Crystal record: Ni2CdPb (P-6m2)

The starting structure is that of NiIn (P6/mmm), with In replaced by equal parts of Cd and Pb in one ordered arrangement.

How was it computed?
Structure relaxed by PBE in the program Quantum ESPRESSO. Relaxed separately: the machine-learned potential PET-OMat-S.

Computing times, on virtual CPUs of a shared server
Method | k-points | One run
PBE (Quantum ESPRESSO) | 6×6×3 | 3.6 min on 8 CPUs
r2SCAN (VASP) | 6×6×3 | not given
PET-OMat-S | n/a | under 1 s on 1 CPU
One run is the wall time to compute the 12-atom cell from scratch, at fixed geometry with those k-points, plus any analysis of its bands, orbitals and charges, which differs between methods.

The density of states is a broadened average over interpolated bands, and can be 20% or more from the value at the Fermi level itself. The properties listed below are for a state with no moment on Ni. The k-mesh alone can make changes of about 3% in the density of states, so its trend here is hardly resolved.

What does the calculation predict?
Formation energy (eV/atom): PBE gives 0.031, PET-OMat-S gives 0.040
Volume per atom (Å³): PBE gives 18.29, PET-OMat-S gives 18.10
Bulk modulus (GPa): PET-OMat-S gives 93
Density of states within 0.4 eV of E_F (states/eV per atom): PBE gives 0.57

It has no band gap in PBE, and the states at the Fermi level are mainly Ni d.

What is known of its stability?
At 0 K, PET-OMat-S finds no imaginary vibration in a supercell of 48 atoms. In PBE it is unstable against its elements.

Where are the atoms?
The crystal is hexagonal (P-6m2). Its primitive cell in extended XYZ format, in Å:
12
Lattice="5.297 0 0 -2.6485 4.5873 0 0 0 9.0346" pbc="T T T"
Ni 3.962 2.287 6.778
Ni 1.335 2.287 6.778
Ni 2.648 0.013 6.778
Ni 3.962 2.287 2.256
Ni 1.335 2.287 2.256
Ni 2.648 0.013 2.256
Cd 2.648 1.529 0
Cd 2.648 1.529 4.517
Cd 0 3.058 4.517
Pb 0 3.058 0
Pb 0 0 6.67
Pb 0 0 2.364